Relaxed structures: Sr2CoWO6

Biaxial strain was applied to Sr2CoWO6 in the (001) plane. Positive strain is tensile. The atoms and the rest of the lattice relaxed, so that the only stress is the imposed one.

Sr2CoWO6 (Fm-3m), spin-polarized, unstable to distortion according to a learned potential, relaxed in PBEsol (VASP):
{"group": "Fm-3m", "cell": {"a": 7.862}, "sites": [["Co", "4a", 0, 0, 0], ["O", "24e", 0, 0, 0.2554], ["Sr", "8c", 0.25, 0.25, 0.25], ["W", "4b", 0, 0, 0.5]]}

Sr2CoWO6 (Fm-3m), -0.8% biaxial strain in the (001) plane, spin-polarized, relaxed in PBEsol (VASP):
{"group": "I4/mmm", "cell": {"a": 5.515, "c": 7.923}, "sites": [["Co", "2a", 0, 0, 0], ["O", "4e", 0, 0, 0.2566], ["O", "8h", 0.2456, 0.2456, 0.5], ["Sr", "4d", 0, 0.5, 0.25], ["W", "2b", 0, 0, 0.5]]}

Sr2CoWO6 (Fm-3m), +0.8% biaxial strain in the (001) plane, spin-polarized, relaxed in PBEsol (VASP):
{"group": "I4/mmm", "cell": {"a": 5.604, "c": 7.805}, "sites": [["Co", "2a", 0, 0, 0], ["O", "4e", 0, 0, 0.2543], ["O", "8h", 0.2434, 0.2434, 0.5], ["Sr", "4d", 0, 0.5, 0.25], ["W", "2b", 0, 0, 0.5]]}

Sr2CoWO6 (Fm-3m), +1.6% biaxial strain in the (001) plane, spin-polarized, relaxed in PBEsol (VASP):
{"group": "I4/mmm", "cell": {"a": 5.648, "c": 7.752}, "sites": [["Co", "2a", 0, 0, 0], ["O", "4e", 0, 0, 0.2531], ["O", "8h", 0.2422, 0.2422, 0.5], ["Sr", "4d", 0, 0.5, 0.25], ["W", "2b", 0, 0, 0.5]]}

Sr2CoWO6 (Fm-3m), +1.6% biaxial strain in the (001) plane, other dimensions held, spin-polarized, relaxed in PBEsol (VASP):
{"group": "I4/mmm", "cell": {"a": 5.648, "c": 7.862}, "sites": [["Co", "2a", 0, 0, 0], ["O", "4e", 0, 0, 0.2551], ["O", "8h", 0.2424, 0.2424, 0.5], ["Sr", "4d", 0, 0.5, 0.25], ["W", "2b", 0, 0, 0.5]]}
